Relaxed structures: Sr3Ta2TiO9

One point defect at a time was put into Sr3Ta2TiO9: Sr vacancy (site 1 of 2); Ti-on-Sr antisite (site 2 of 2). The perfect cell has 45 atoms. Its lattice was held, and the atoms relaxed.

Sr3Ta2TiO9 (P-3m1), relaxed in r2SCAN+SOC:
{"group": "P-3m1", "cell": {"a": 5.648, "c": 6.923}, "sites": [["O", "3e", 0, 0.5, 0], ["O", "6i", 0.1665, 0.3331, 0.6664], ["Sr", "1a", 0, 0, 0], ["Sr", "2d", "1/3", "2/3", 0.3397], ["Ta", "2d", "1/3", "2/3", 0.8277], ["Ti", "1b", 0, 0, 0.5]]}

A neutral Sr vacancy (site 1 of 2) in Sr3Ta2TiO9 (P-3m1), 45-atom cell, relaxed in r2SCAN:
{"group": "R-3", "cell": {"a": 9.782, "c": 20.764}, "sites": [["O", "9e", 0, 0.5, 0], ["O", "18f", 0.0014, 0.8285, 0.8851], ["O", "18f", 0.0015, 0.8348, 0.223], ["O", "18f", 0.003, 0.1682, 0.4445], ["O", "18f", 0.0089, 0.5041, 0.3329], ["Sr", "6c", 0, 0, 0.333], ["Sr", "18f", 0.0001, 0.6699, 0.1118], ["Ta", "18f", 0.0004, 0.6698, 0.9428], ["Ti", "3b", 0, 0, 0.5], ["Ti", "6c", 0, 0, 0.1662]]}

A neutral Sr vacancy (site 1 of 2) in Sr3Ta2TiO9 (P-3m1), 45-atom cell, relaxed in PBEsol:
{"group": "R-3", "cell": {"a": 9.747, "c": 20.688}, "sites": [["O", "9e", 0, 0.5, 0], ["O", "18f", 0.0015, 0.829, 0.8848], ["O", "18f", 0.0016, 0.8355, 0.2229], ["O", "18f", 0.0034, 0.1679, 0.4447], ["O", "18f", 0.009, 0.504, 0.3328], ["Sr", "6c", 0, 0, 0.3329], ["Sr", "18f", 0, 0.3299, 0.888], ["Ta", "18f", 0.0004, 0.6694, 0.9428], ["Ti", "3b", 0, 0, 0.5], ["Ti", "6c", 0, 0, 0.1664]]}

A neutral Sr vacancy (site 1 of 2) in Sr3Ta2TiO9 (P-3m1), 45-atom cell, relaxed in r2SCAN+SOC:
{"group": "R-3", "cell": {"a": 9.783, "c": 20.77}, "sites": [["O", "9e", 0, 0.5, 0], ["O", "18f", 0.0014, 0.8285, 0.8851], ["O", "18f", 0.0015, 0.8348, 0.2231], ["O", "18f", 0.003, 0.1683, 0.4445], ["O", "18f", 0.0089, 0.5041, 0.3329], ["Sr", "6c", 0, 0, 0.333], ["Sr", "18f", 0.0001, 0.6698, 0.1118], ["Ta", "18f", 0.0004, 0.6698, 0.9429], ["Ti", "3b", 0, 0, 0.5], ["Ti", "6c", 0, 0, 0.1662]]}

A neutral Ti-on-Sr antisite (site 2 of 2) in Sr3Ta2TiO9 (P-3m1), 45-atom cell, relaxed in r2SCAN:
45
Lattice="5.6477 0 6.9215 -2.8238 4.891 6.9215 -2.8238 -4.891 6.9215" pbc="T T T"
Ti -0.056 0.011 3.431
O -0.115 1.665 4.549
O -1.43 -0.817 4.6
O 1.401 -0.784 4.6
O -1.371 -2.47 6.815
Sr -0.036 0.023 6.919
O 2.807 -0.008 6.938
Sr 5.629 0.006 6.945
O -1.411 2.462 6.943
Ta -0.036 -3.239 8.11
Ta -2.857 1.607 8.122
Ta 2.819 1.675 8.128
O -1.562 -4.081 9.102
O -0.081 -1.49 9.079
O 4.128 0.762 9.244
O -1.419 0.922 9.247
O 1.368 0.876 9.21
O -2.875 3.26 9.218
Sr 2.809 -1.61 9.269
Sr -0.035 3.262 9.258
Ti -1.861 -2.185 9.965
Ti -0.033 0.025 10.347
O 2.821 -3.249 11.535
O -1.483 -0.755 11.475
O 1.379 -0.848 11.492
Sr -2.882 1.615 11.464
O 0.002 1.634 11.547
Sr 2.805 1.672 11.472
O 1.394 4.071 11.545
O -4.311 -0.753 11.617
Sr 0.246 -3.406 11.705
Ta -2.868 -1.605 12.634
Ta 2.82 -1.611 12.665
Ta -0.024 3.25 12.654
O -1.407 -2.477 13.748
O 1.384 -2.453 13.806
O 2.816 0.072 13.752
O 1.415 2.469 13.822
O -2.772 -0.027 13.881
Sr 0.017 -0.014 13.875
O -1.392 2.426 13.858
O -0.14 -1.584 16.111
O 1.322 0.893 16.113
O -1.495 0.879 16.233
Ti -0.008 0.012 17.287

A neutral Ti-on-Sr antisite (site 2 of 2) in Sr3Ta2TiO9 (P-3m1), 45-atom cell, relaxed in PBEsol:
45
Lattice="5.6273 0 6.8961 -2.8136 4.8733 6.8961 -2.8136 -4.8733 6.8961" pbc="T T T"
Ti -0.057 0.014 3.418
O -0.127 1.658 4.52
O -1.421 -0.811 4.574
O 1.39 -0.776 4.578
O -1.361 -2.46 6.783
Sr -0.042 0.021 6.898
O 2.798 -0.008 6.91
Sr 5.612 0.004 6.921
O -1.401 2.456 6.92
Ta -0.037 -3.229 8.081
Ta -2.845 1.608 8.087
Ta 2.805 1.666 8.092
O -1.568 -4.057 9.07
O -0.099 -1.483 9.052
Sr 2.807 -1.604 9.238
O 4.111 0.755 9.214
O -1.41 0.922 9.217
O 1.353 0.869 9.178
Sr -0.033 3.245 9.23
O -2.864 3.256 9.189
Ti -1.84 -2.19 9.955
Ti -0.036 0.027 10.31
O 1.367 -0.848 11.443
O -1.482 -0.742 11.42
Sr -2.88 1.608 11.413
Sr 2.793 1.669 11.422
O 2.813 -3.242 11.485
O 0.004 1.621 11.501
O 1.392 4.057 11.496
O -4.303 -0.746 11.569
Sr 0.271 -3.405 11.675
Ta -2.855 -1.599 12.585
Ta 2.81 -1.603 12.614
Ta -0.027 3.238 12.607
O -1.396 -2.471 13.687
O 2.808 0.073 13.701
O 1.387 -2.444 13.762
O -2.757 -0.029 13.836
Sr 0.024 -0.016 13.834
O -1.384 2.416 13.817
O 1.413 2.465 13.769
O -0.141 -1.573 16.053
O 1.313 0.886 16.054
O -1.488 0.874 16.183
Ti -0.012 0.012 17.223

A neutral Ti-on-Sr antisite (site 2 of 2) in Sr3Ta2TiO9 (P-3m1), 45-atom cell, relaxed in r2SCAN+SOC:
45
Lattice="5.6485 0 6.9232 -2.8242 4.8917 6.9232 -2.8242 -4.8917 6.9232" pbc="T T T"
Ti -0.055 0.011 3.428
O -0.099 1.669 4.547
O -1.43 -0.813 4.606
O 1.403 -0.787 4.598
O -1.372 -2.466 6.822
Sr -0.035 0.022 6.919
O 2.804 -0.006 6.939
Sr 5.629 0.005 6.945
O -1.411 2.46 6.941
Ta -0.037 -3.239 8.116
Ta -2.859 1.607 8.124
Ta 2.819 1.676 8.13
O -1.57 -4.089 9.094
O -0.078 -1.482 9.075
O 4.125 0.762 9.249
O 1.368 0.881 9.214
O -2.879 3.257 9.222
Sr 2.809 -1.61 9.272
O -1.42 0.925 9.25
Sr -0.035 3.263 9.261
Ti -1.854 -2.19 9.954
Ti -0.033 0.025 10.348
O 2.824 -3.249 11.54
O 1.38 -0.851 11.493
O -1.483 -0.764 11.474
Sr -2.882 1.615 11.469
Sr 2.807 1.671 11.475
O -4.312 -0.756 11.62
O 0.002 1.632 11.554
O 1.394 4.073 11.551
Sr 0.245 -3.405 11.709
Ta -2.868 -1.603 12.64
Ta 2.82 -1.61 12.671
Ta -0.026 3.249 12.659
O -1.407 -2.472 13.756
O 1.385 -2.456 13.81
O 2.812 0.073 13.756
O 1.415 2.472 13.827
O -2.773 -0.026 13.881
Sr 0.015 -0.013 13.879
O -1.391 2.428 13.862
O -0.139 -1.584 16.118
O 1.322 0.892 16.118
O -1.496 0.878 16.238
Ti -0.008 0.012 17.292
